Relaxed structures: B5N3As2

The amount of Al in B5N3As2 was varied, by putting it in place of one B atom (site 3 of 5) in cells of 30, 20 and 10 atoms. In each cell the atoms and the lattice relaxed.

Al substituting for B (site 3 of 5) in B5N3As2 (Cm), 6.67% Al, relaxed in r2SCAN:
30
Lattice="4.8468 4.38 -0.0124 -4.8468 4.38 0.0124 -3.5415 0 6.3377" pbc="T T T"
N 0.156 7.3 0.719
N 0.395 1.435 0.752
N 0.395 4.405 0.752
Al -2.866 2.92 0.913
B 2.008 4.403 0.982
B -2.838 5.817 0.995
B -0.196 1.451 2.197
B -0.196 4.389 2.197
As -2.295 7.3 2.182
B -0.336 7.3 2.203
As -2.16 1.372 2.344
As -2.16 4.468 2.344
As 0.057 2.92 3.513
As -4.76 4.377 3.492
As 0.087 5.843 3.48
B -2.896 1.448 4.217
B -2.896 4.392 4.217
B -2.924 7.3 4.187
N -2.579 2.92 5.021
N -7.462 4.354 5.044
N -2.615 5.866 5.032
B -5.839 4.425 5.242
B -0.993 5.795 5.23
B -1.035 2.92 5.266
N -5.176 2.92 5.895
N -0.54 4.411 6.017
N -5.387 5.809 6.03
B -3.576 2.92 6.261
B 1.191 4.368 6.296
B -3.656 5.852 6.309

Al substituting for B (site 3 of 5) in B5N3As2 (Cm), 6.67% Al, relaxed in PBEsol:
30
Lattice="4.8191 4.2768 -0.0065 -4.8191 4.2768 0.0065 -3.5134 0 6.4083" pbc="T T T"
N 0.387 1.403 0.741
N 0.387 4.299 0.741
N 0.139 7.128 0.713
Al -2.857 2.851 0.913
B 1.987 4.336 0.945
B -2.833 5.643 0.951
B -0.176 1.421 2.192
B -0.176 4.282 2.192
As -2.278 7.128 2.223
B -0.318 7.128 2.197
As -2.13 1.335 2.409
As -2.13 4.368 2.409
As -4.726 4.269 3.533
As 0.093 5.71 3.526
As 0.055 2.851 3.567
B -2.863 1.412 4.294
B -2.863 4.29 4.294
B -2.897 7.128 4.255
N -2.557 2.851 5.084
N -7.42 4.251 5.094
N -2.601 5.728 5.087
B -5.805 4.3 5.322
B -0.986 5.679 5.316
B -1.013 2.851 5.354
N -5.143 2.851 5.947
N -0.528 4.306 6.083
N -5.347 5.673 6.089
B -3.545 2.851 6.335
B 1.178 4.264 6.365
B -3.641 5.715 6.372

Al substituting for B (site 3 of 5) in B5N3As2 (Cm), 10% Al, relaxed in r2SCAN:
20
Lattice="4.9327 -1.4181 0.061 0.049 -5.4998 0.0895 -1.3813 -1.2602 -6.7028" pbc="T T T"
N -1.218 -2.62 -5.972
N -0.966 -5.34 -5.898
B 0.603 -4.901 -5.935
Al 0.632 -2.739 -5.699
B 3.337 -4.084 -4.409
B 3.469 -6.868 -4.35
As 1.429 -4.345 -4.056
As 1.501 -6.861 -3.996
As 3.765 -5.494 -2.874
As 3.7 -2.752 -2.936
B 0.677 -1.422 -2.193
B 0.688 -4.156 -2.116
N 1.013 -5.532 -1.282
N 0.911 -2.764 -1.347
B 2.643 -5.517 -1.018
B 2.405 -2.768 -0.656
N 3.225 -1.318 -0.434
N 3.116 -4.206 -0.281
B 4.76 -4.147 0.031
B 4.888 -6.89 0.052

Al substituting for B (site 3 of 5) in B5N3As2 (Cm), 10% Al, relaxed in PBEsol:
20
Lattice="4.9048 -1.4085 0.0637 0.0472 -5.4679 0.0913 -1.377 -1.2512 -6.7046" pbc="T T T"
N -0.965 -5.31 -5.905
B 0.599 -4.885 -5.929
N 3.677 -4.007 -5.92
Al 0.621 -2.714 -5.702
B 3.455 -6.829 -4.359
B 3.322 -4.049 -4.422
As 1.481 -6.815 -3.983
As 1.414 -4.309 -4.046
As 3.738 -5.454 -2.876
As 3.665 -2.732 -2.916
B 0.675 -1.416 -2.175
B 0.689 -4.134 -2.102
N 1.009 -5.502 -1.279
N 0.909 -2.751 -1.337
B 2.621 -5.488 -1.016
B 2.399 -2.752 -0.66
N 3.214 -1.313 -0.449
N 3.101 -4.181 -0.281
B 4.731 -4.126 0.031
B 4.854 -6.847 0.051

Al substituting for B (site 3 of 5) in B5N3As2 (Cm), 20% Al, relaxed in r2SCAN:
10
Lattice="0 -2.8397 0 5.0272 1.4199 -0.0412 1.3161 -1.4199 6.5894" pbc="T T T"
N 5.16 0 0.714
Al 2.009 -1.42 0.871
B 4.767 0 2.24
As 2.816 0 2.575
As 5.152 -1.42 3.586
B 2.008 -2.84 4.444
N 2.325 -1.42 5.241
B 4.011 -1.42 5.401
N 4.595 -2.84 6.053
B 6.144 -2.84 6.506

Al substituting for B (site 3 of 5) in B5N3As2 (Cm), 20% Al, relaxed in PBEsol:
10
Lattice="0 -2.8127 0 5.0017 1.4063 -0.0336 1.3196 -1.4063 6.6158" pbc="T T T"
N 5.122 0 0.707
Al 2 -1.406 0.883
B 4.763 0 2.23
As 2.817 0 2.615
As 5.131 -1.406 3.604
B 2.007 -2.813 4.485
N 2.317 -1.406 5.27
B 3.986 -1.406 5.443
N 4.58 -2.813 6.067
B 6.126 -2.813 6.526
